Relaxed structures: La4SbAs2Te

One point defect at a time was put into La4SbAs2Te: Sb vacancy; Te vacancy; La vacancy (next to 3 As, 1 Sb and 2 Te). The perfect cell has 32 atoms. Its lattice was held, and the atoms relaxed.

La4SbAs2Te (P2/m), relaxed in r2SCAN+D3(BJ):
{"group": "P2/m", "cell": {"a": 7.715, "b": 4.455, "c": 7.797, "beta": 109.23}, "sites": [["As", "1f", 0, 0.5, 0.5], ["As", "1g", 0.5, 0, 0.5], ["La", "2m", 0.2395, 0, 0.7289], ["La", "2n", 0.2529, 0.5, 0.2676], ["Sb", "1a", 0, 0, 0], ["Te", "1e", 0.5, 0.5, 0]]}

A neutral Sb vacancy in La4SbAs2Te (P2/m), 32-atom cell, relaxed in r2SCAN:
{"group": "C2/m", "cell": {"a": 15.512, "b": 17.915, "c": 9.03, "beta": 124.96}, "sites": [["As", "2c", 0, 0, 0.5], ["As", "2d", 0, 0.5, 0.5], ["As", "4h", 0, 0.2472, 0.5], ["As", "8j", 0.2497, 0.1247, 0.4987], ["La", "4i", 0.2391, 0.5, 0.7212], ["La", "4i", 0.2448, 0, 0.7281], ["La", "8j", 0.0068, 0.3744, 0.2662], ["La", "8j", 0.0088, 0.126, 0.2725], ["La", "8j", 0.2455, 0.2501, 0.7295], ["Sb", "2b", 0, 0.5, 0], ["Sb", "4g", 0, 0.2476, 0], ["Te", "8j", 0.2482, 0.124, 0.9999]]}

A neutral Sb vacancy in La4SbAs2Te (P2/m), 32-atom cell, relaxed in PBEsol:
{"group": "C2/m", "cell": {"a": 15.275, "b": 17.642, "c": 8.896, "beta": 124.92}, "sites": [["As", "2c", 0, 0, 0.5], ["As", "2d", 0, 0.5, 0.5], ["As", "4h", 0, 0.2472, 0.5], ["As", "8j", 0.2495, 0.1246, 0.4985], ["La", "4i", 0.2385, 0.5, 0.7215], ["La", "4i", 0.2447, 0, 0.7291], ["La", "8j", 0.0064, 0.3744, 0.2664], ["La", "8j", 0.0084, 0.1263, 0.2727], ["La", "8j", 0.2455, 0.2502, 0.7304], ["Sb", "2b", 0, 0.5, 0], ["Sb", "4g", 0, 0.2477, 0], ["Te", "8j", 0.2484, 0.1241, 0.9998]]}

A neutral Sb vacancy in La4SbAs2Te (P2/m), 32-atom cell, relaxed in r2SCAN+D3(BJ):
{"group": "C2/m", "cell": {"a": 15.429, "b": 17.821, "c": 8.983, "beta": 124.96}, "sites": [["As", "2c", 0, 0, 0.5], ["As", "2d", 0, 0.5, 0.5], ["As", "4h", 0, 0.2469, 0.5], ["As", "8j", 0.2497, 0.1247, 0.4985], ["La", "4i", 0.2398, 0.5, 0.7223], ["La", "4i", 0.2449, 0, 0.7284], ["La", "8j", 0.0067, 0.3744, 0.2665], ["La", "8j", 0.0087, 0.1255, 0.2715], ["La", "8j", 0.2453, 0.2501, 0.7296], ["Sb", "2b", 0, 0.5, 0], ["Sb", "4g", 0, 0.2477, 0], ["Te", "8j", 0.2483, 0.124, 0.9999]]}

A neutral Te vacancy in La4SbAs2Te (P2/m), 32-atom cell, relaxed in r2SCAN:
{"group": "C2/m", "cell": {"a": 15.512, "b": 17.915, "c": 9.03, "beta": 124.96}, "sites": [["As", "2c", 0, 0, 0.5], ["As", "2d", 0, 0.5, 0.5], ["As", "4h", 0, 0.2473, 0.5], ["As", "8j", 0.2499, 0.3751, 0.5004], ["La", "4i", 0.2422, 0.5, 0.7307], ["La", "4i", 0.2424, 0, 0.7319], ["La", "8j", 0.0048, 0.3746, 0.2705], ["La", "8j", 0.0062, 0.1244, 0.2716], ["La", "8j", 0.2431, 0.25, 0.7329], ["Sb", "8j", 0.2484, 0.1244, 0.9999], ["Te", "2b", 0, 0.5, 0], ["Te", "4g", 0, 0.2489, 0]]}

A neutral Te vacancy in La4SbAs2Te (P2/m), 32-atom cell, relaxed in PBEsol:
{"group": "C2/m", "cell": {"a": 15.275, "b": 17.642, "c": 8.896, "beta": 124.92}, "sites": [["As", "2c", 0, 0, 0.5], ["As", "2d", 0, 0.5, 0.5], ["As", "4h", 0, 0.2475, 0.5], ["As", "8j", 0.25, 0.1249, 0.4994], ["La", "4i", 0.2405, 0.5, 0.7286], ["La", "4i", 0.2429, 0, 0.7321], ["La", "8j", 0.0049, 0.3745, 0.2693], ["La", "8j", 0.0065, 0.1252, 0.2727], ["La", "8j", 0.2438, 0.2501, 0.7333], ["Sb", "8j", 0.2482, 0.1243, 0.9997], ["Te", "2b", 0, 0.5, 0], ["Te", "4g", 0, 0.2488, 0]]}

A neutral Te vacancy in La4SbAs2Te (P2/m), 32-atom cell, relaxed in r2SCAN+D3(BJ):
{"group": "C2/m", "cell": {"a": 15.429, "b": 17.821, "c": 8.983, "beta": 124.96}, "sites": [["As", "2c", 0, 0, 0.5], ["As", "2d", 0, 0.5, 0.5], ["As", "4h", 0, 0.2471, 0.5], ["As", "8j", 0.2499, 0.3751, 0.5005], ["La", "4i", 0.2425, 0, 0.732], ["La", "4i", 0.2428, 0.5, 0.7313], ["La", "8j", 0.0048, 0.3745, 0.2705], ["La", "8j", 0.0062, 0.1241, 0.2707], ["La", "8j", 0.2431, 0.2499, 0.7328], ["Sb", "8j", 0.2485, 0.1244, 0.9999], ["Te", "2b", 0, 0.5, 0], ["Te", "4g", 0, 0.249, 0]]}

A neutral La vacancy (next to 3 As, 1 Sb and 2 Te) in La4SbAs2Te (P2/m), 32-atom cell, relaxed in r2SCAN:
31
Lattice="5.176 0 7.399 -7.756 8.9573 0.0017 -7.756 -8.9573 0.0017" pbc="T T T"
Sb -7.748 -4.496 0.008
Te -3.878 -2.214 0.016
Sb -7.736 0 0.011
Sb 0.006 0 0.015
Te -3.878 2.214 0.016
Sb -7.748 4.496 0.008
La -2.585 -4.478 1.979
La -6.475 -2.229 1.954
La -10.28 0 1.974
La -6.475 2.229 1.954
La -2.585 4.478 1.979
La -6.509 -6.761 2.056
La -2.524 0 2.06
La -6.509 6.761 2.056
As -1.352 -2.343 3.632
As -12.774 0 3.617
As -1.352 2.343 3.632
As -5.185 -4.495 3.72
As -9.036 -2.244 3.717
As -5.16 0 3.72
As -9.036 2.244 3.717
As -5.185 4.495 3.72
La -3.891 -6.753 5.427
La -7.793 -4.544 5.403
La -3.793 -2.222 5.442
La -7.786 0 5.385
La -3.793 2.222 5.442
La -7.793 4.544 5.403
La -3.891 6.753 5.427
Te -6.485 -2.238 7.375
Te -6.485 2.238 7.375

A neutral La vacancy (next to 3 As, 1 Sb and 2 Te) in La4SbAs2Te (P2/m), 32-atom cell, relaxed in PBEsol:
31
Lattice="5.0957 0 7.2919 -7.6375 8.8212 0.0029 -7.6375 -8.8212 0.0029" pbc="T T T"
Sb -7.632 -4.428 0.013
Te -3.829 -2.159 0.003
Sb 0.006 0 0.015
Te -3.829 2.159 0.003
Sb -7.632 4.428 0.013
La -2.553 -4.402 1.947
La -6.372 -2.199 1.935
La -10.121 0 1.937
La -6.372 2.199 1.935
La -2.553 4.402 1.947
La -6.402 -6.654 2.02
La -2.493 0 2.025
La -6.402 6.654 2.02
As -1.324 -2.295 3.593
As -12.583 0 3.571
As -1.324 2.295 3.593
As -5.104 -4.424 3.668
As -8.902 -2.215 3.662
As -5.084 0 3.668
As -8.902 2.215 3.662
As -5.104 4.424 3.668
La -7.668 -4.468 5.336
La -7.665 0 5.313
La -7.668 4.468 5.336
La -3.831 -6.646 5.352
La -3.752 -2.194 5.364
La -3.752 2.194 5.364
La -3.831 6.646 5.352
Te -6.386 -2.204 7.276
Sb -2.495 0 7.288
Te -6.386 2.204 7.276

A neutral La vacancy (next to 3 As, 1 Sb and 2 Te) in La4SbAs2Te (P2/m), 32-atom cell, relaxed in r2SCAN+D3(BJ):
31
Lattice="5.1483 0 7.3608 -7.7147 8.9104 0.0018 -7.7147 -8.9104 0.0018" pbc="T T T"
Sb -7.708 -4.474 0.01
Te -3.864 -2.188 0.006
Sb -7.684 0 0.005
Sb 0.007 0 0.015
Te -3.864 2.188 0.006
Sb -7.708 4.474 0.01
La -6.439 -2.218 1.945
La -6.439 2.218 1.945
La -6.472 -6.726 2.046
La -2.573 -4.448 1.967
La -10.225 0 1.961
La -2.511 0 2.049
La -2.573 4.448 1.967
La -6.472 6.726 2.046
As -1.34 -2.322 3.62
As -12.712 0 3.603
As -1.34 2.322 3.62
As -5.155 -4.469 3.701
As -8.989 -2.235 3.696
As -5.134 0 3.702
As -8.989 2.235 3.696
As -5.155 4.469 3.701
La -3.87 -6.717 5.4
La -7.749 -4.521 5.378
La -3.775 -2.21 5.415
La -7.744 0 5.358
La -3.775 2.21 5.415
La -7.749 4.521 5.378
La -3.87 6.717 5.4
Te -6.45 -2.227 7.339
Te -6.45 2.227 7.339
